Relaxed structures: MgTa2O6

In MgTa2O6, every Mg atom was replaced by Ca, Mn or Zn. Each began in the structure of MgTa2O6, and the atoms and the lattice relaxed within its symmetry.

CaTa2O6 (P42/mnm), relaxed in PBEsol (Quantum ESPRESSO):
{"group": "P4_2/mnm", "cell": {"a": 4.858, "c": 9.537}, "sites": [["Ca", "2a", 0, 0, 0], ["O", "4f", 0.1764, 0.8236, 0.5], ["O", "8j", 0.2121, 0.7879, 0.1911], ["Ta", "4e", 0, 0, 0.3328]]}

MnTa2O6 (P42/mnm), spin-polarized, relaxed in PBEsol (Quantum ESPRESSO):
{"group": "P4_2/mnm", "cell": {"a": 4.757, "c": 9.238}, "sites": [["Mn", "2a", 0, 0, 0], ["O", "4f", 0.1889, 0.8111, 0.5], ["O", "8j", 0.2054, 0.7946, 0.1785], ["Ta", "4e", 0, 0, 0.3328]]}

MnTa2O6 (P42/mnm), held on the lattice of MgTa2O6, spin-polarized, relaxed in PBEsol (Quantum ESPRESSO):
{"group": "P4_2/mnm", "cell": {"a": 4.727, "c": 9.178}, "sites": [["Mn", "2a", 0, 0, 0], ["O", "4f", 0.1907, 0.8093, 0.5], ["O", "8j", 0.2049, 0.7951, 0.1772], ["Ta", "4e", 0, 0, 0.333]]}
